Relaxed structures: SrRhGa3

Films of SrRhGa3 with (100) faces were cut to different thicknesses. Each has the bulk's composition, and bare surfaces. The in-plane lattice was held at the bulk's, and all atoms relaxed.

SrRhGa3 (I4mm), relaxed in PBEsol:
{"group": "I4mm", "cell": {"a": 4.331, "c": 10.551}, "sites": [["Ga", "2a", 0, 0, 0.4], ["Ga", "4b", 0, 0.5, 0.2462], ["Rh", "2a", 0, 0, 0.6316], ["Sr", "2a", 0, 0, 0.9998]]}

The (100) surface of SrRhGa3 (I4mm), 6.5 Å film, relaxed in r2SCAN:
15
Lattice="4.3663 0 0 0 10.5896 0 0 0 17.3276" pbc="T T F"
Ga 2.183 1.08 6.407
Sr 2.183 5.276 6.505
Ga 0 8.077 6.515
Rh 2.183 9.183 6.514
Ga 0 2.577 6.58
Ga 2.183 2.66 8.664
Rh 0 3.934 8.664
Ga 0 6.362 8.664
Ga 2.183 8.061 8.664
Sr 0 10.559 8.664
Ga 0 2.577 10.748
Sr 2.183 5.276 10.823
Ga 0 8.077 10.812
Rh 2.183 9.183 10.814
Ga 2.183 1.08 10.921

The (100) surface of SrRhGa3 (I4mm), 6.5 Å film, relaxed in PBEsol:
15
Lattice="4.331 0 0 0 10.5515 0 0 0 17.3276" pbc="T T F"
Ga 2.166 1.062 6.417
Ga 0 8.055 6.524
Rh 2.166 9.155 6.527
Ga 0 2.572 6.597
Sr 2.166 5.263 6.555
Ga 2.166 2.633 8.664
Rh 0 3.932 8.664
Ga 0 6.352 8.664
Ga 2.166 8.016 8.664
Sr 0 10.512 8.664
Ga 0 2.572 10.731
Sr 2.166 5.263 10.773
Ga 0 8.055 10.803
Rh 2.166 9.155 10.8
Ga 2.166 1.062 10.911

The (100) surface of SrRhGa3 (I4mm), 8.7 Å film, relaxed in r2SCAN:
20
Lattice="4.3663 0 0 0 10.5896 0 0 0 19.4914" pbc="T T F"
Ga 0 8.485 6.06
Sr 2.183 5.535 6.283
Ga 0 2.277 6.415
Ga 2.183 0.478 6.511
Rh 2.183 8.675 6.976
Rh 0 4.115 8.053
Ga 2.183 2.783 8.255
Ga 0 6.709 8.477
Sr 0 10.517 8.94
Ga 2.183 8.167 9.314
Ga 0 2.872 10.178
Sr 2.183 5.222 10.552
Ga 2.183 1.414 11.014
Ga 0 8.077 11.237
Rh 2.183 9.41 11.439
Rh 0 3.38 12.516
Ga 0 5.773 12.981
Ga 2.183 7.572 13.077
Sr 0 0.24 13.208
Ga 2.183 3.19 13.431

The (100) surface of SrRhGa3 (I4mm), 8.7 Å film, relaxed in PBEsol:
20
Lattice="4.331 0 0 0 10.5515 0 0 0 19.4914" pbc="T T F"
Ga 0 8.498 6.091
Sr 2.166 5.514 6.295
Ga 0 2.226 6.464
Ga 2.166 0.437 6.597
Rh 2.166 8.587 7.037
Rh 0 4.147 8.02
Ga 2.166 2.771 8.24
Ga 0 6.721 8.439
Sr 0 10.475 9.007
Ga 2.166 8.157 9.378
Ga 0 2.881 10.113
Sr 2.166 5.199 10.484
Ga 2.166 1.445 11.053
Ga 0 8.047 11.252
Rh 2.166 9.422 11.471
Rh 0 3.312 12.455
Ga 0 5.713 12.895
Ga 2.166 7.501 13.027
Sr 0 0.238 13.197
Ga 2.166 3.222 13.401

The (100) surface of SrRhGa3 (I4mm), 10.8 Å film, relaxed in r2SCAN:
25
Lattice="4.3663 0 0 0 10.5896 0 0 0 21.6552" pbc="T T F"
Ga 2.183 1.095 6.424
Ga 0 2.598 6.477
Sr 2.183 5.271 6.462
Ga 0 8.11 6.471
Rh 2.183 9.206 6.548
Rh 0 3.889 8.576
Ga 0 6.328 8.601
Ga 2.183 7.967 8.645
Ga 2.183 2.662 8.687
Sr 0 10.58 8.67
Ga 2.183 1.07 10.828
Ga 0 2.763 10.828
Sr 2.183 5.308 10.828
Ga 0 7.967 10.828
Rh 2.183 9.186 10.828
Ga 2.183 2.662 12.969
Ga 2.183 7.967 13.01
Sr 0 10.58 12.985
Rh 0 3.889 13.079
Ga 0 6.328 13.054
Rh 2.183 9.206 15.108
Ga 2.183 1.095 15.231
Ga 0 2.598 15.178
Sr 2.183 5.271 15.193
Ga 0 8.11 15.184

The (100) surface of SrRhGa3 (I4mm), 10.8 Å film, relaxed in PBEsol:
25
Lattice="4.331 0 0 0 10.5515 0 0 0 21.6552" pbc="T T F"
Ga 2.166 1.074 6.436
Ga 0 2.589 6.503
Sr 2.166 5.26 6.533
Ga 0 8.074 6.516
Rh 2.166 9.173 6.587
Rh 0 3.883 8.588
Ga 0 6.31 8.638
Ga 2.166 2.645 8.69
Ga 2.166 7.935 8.678
Sr 0 10.543 8.686
Ga 2.166 1.078 10.828
Ga 0 2.753 10.828
Sr 2.166 5.278 10.828
Ga 0 7.941 10.828
Rh 2.166 9.176 10.828
Ga 2.166 2.645 12.966
Ga 0 6.31 13.018
Ga 2.166 7.935 12.977
Sr 0 10.543 12.969
Rh 0 3.883 13.067
Sr 2.166 5.26 15.122
Ga 0 8.074 15.139
Rh 2.166 9.173 15.068
Ga 2.166 1.074 15.219
Ga 0 2.589 15.152

The (100) surface of SrRhGa3 (I4mm), 13.0 Å film, relaxed in r2SCAN (doubtful: the cell's symmetry or starting geometry may have kept it from a lower structure):
30
Lattice="4.3663 0 0 0 10.5896 0 0 0 23.819" pbc="T T F"
Ga 0 8.622 5.76
Ga 2.183 0.703 6.359
Sr 2.183 5.393 6.434
Ga 0 2.375 6.501
Rh 2.183 8.851 6.639
Rh 0 3.992 8.346
Ga 2.183 2.684 8.502
Ga 0 6.485 8.571
Sr 0 10.459 8.706
Ga 2.183 7.975 8.888
Ga 0 2.747 10.553
Ga 2.183 1.111 10.805
Sr 2.183 5.328 10.804
Ga 0 8.015 10.929
Rh 2.183 9.224 11.021
Rh 0 3.929 12.798
Ga 2.183 2.72 12.89
Sr 0 0.033 13.015
Ga 0 6.406 13.014
Ga 2.183 8.042 13.267
Ga 0 2.68 14.931
Sr 2.183 5.165 15.113
Ga 2.183 1.19 15.249
Ga 0 7.978 15.317
Rh 2.183 9.287 15.473
Rh 0 3.557 17.18
Ga 2.183 7.67 17.318
Sr 0 0.098 17.385
Ga 0 5.997 17.46
Ga 2.183 3.327 18.059

The (100) surface of SrRhGa3 (I4mm), 13.0 Å film, relaxed in PBEsol (doubtful: the cell's symmetry or starting geometry may have kept it from a lower structure):
30
Lattice="4.331 0 0 0 10.5515 0 0 0 23.819" pbc="T T F"
Ga 0 8.566 5.8
Ga 2.166 0.647 6.405
Ga 0 2.336 6.541
Sr 2.166 5.373 6.471
Rh 2.166 8.763 6.702
Rh 0 4.005 8.337
Ga 2.166 2.678 8.511
Ga 0 6.501 8.552
Sr 0 10.414 8.739
Ga 2.166 7.963 8.964
Ga 0 2.754 10.532
Ga 2.166 1.118 10.8
Sr 2.166 5.324 10.799
Ga 0 8 10.957
Rh 2.166 9.221 11.066
Rh 0 3.945 12.753
Ga 2.166 2.724 12.862
Sr 0 0.049 13.02
Ga 0 6.393 13.019
Ga 2.166 8.03 13.287
Ga 0 2.688 14.855
Sr 2.166 5.138 15.08
Ga 2.166 1.225 15.267
Ga 0 7.953 15.308
Rh 2.166 9.281 15.482
Rh 0 3.488 17.117
Sr 0 0.097 17.348
Ga 2.166 7.612 17.278
Ga 0 5.923 17.414
Ga 2.166 3.291 18.019
